CuNiMnIn (P4/mmm)

This crystal was modelled from Ni2MnIn (Fm-3m) by making a 2 + 2 superlattice of Ni and Cu (001) planes.

How was it computed?
PBEsol: plane-wave DFT (VASP), gave the structure
PET-OMat-S: machine-learned potential, relaxed for itself

Computing times, on virtual CPUs of a shared server
Method | k-points | One run
PBEsol (VASP) | 8×8×3 | 8.3 min on 16 CPUs
PET-OMat-S | n/a | under 1 s on 1 CPU
One run is the wall time to compute the 16-atom cell from scratch, at fixed geometry with those k-points, plus any analysis of its bands, orbitals and charges, which differs between methods.

The density of states is a broadened average over interpolated bands, and can be 20% or more from the value at the Fermi level itself. The formation energy's elemental references include antiferromagnetic fcc Mn. The spins were started parallel, and another order may lie lower.

Where are the atoms?
The crystal is tetragonal (P4/mmm). Its primitive cell in extended XYZ format, in Å:
16
Lattice="4.2327 0 0 0 4.2327 0 0 0 12.2313" pbc="T T T"
Mn 2.116 2.116 12.123
Mn 2.116 2.116 6.224
Mn 0 0 3.058
Mn 0 0 9.173
Cu 0 2.116 1.477
Cu 2.116 0 4.638
Cu 2.116 0 1.477
Cu 0 2.116 4.638
Ni 0 2.116 7.701
Ni 2.116 0 10.645
Ni 2.116 0 7.701
Ni 0 2.116 10.645
In 0 0 12.147
In 0 0 6.2
In 2.116 2.116 3.058
In 2.116 2.116 9.173

What does the calculation predict?
Property | PBEsol | PET-OMat-S
Formation energy (eV/atom) | 0.004 | −0.022
Spin moment per atom (μB) | 0.99 | n/a
Volume per atom (Å³) | 13.70 | 14.27
Bulk modulus (GPa) | n/a | 118
Density of states within 0.4 eV of E_F (states/eV per atom) | 0.56 | n/a

It has no band gap in PBEsol, and the states at the Fermi level are mainly Ni d and Mn d.

What is known of its stability?
At 0 K, PET-OMat-S finds a vibration that is very soft or unstable.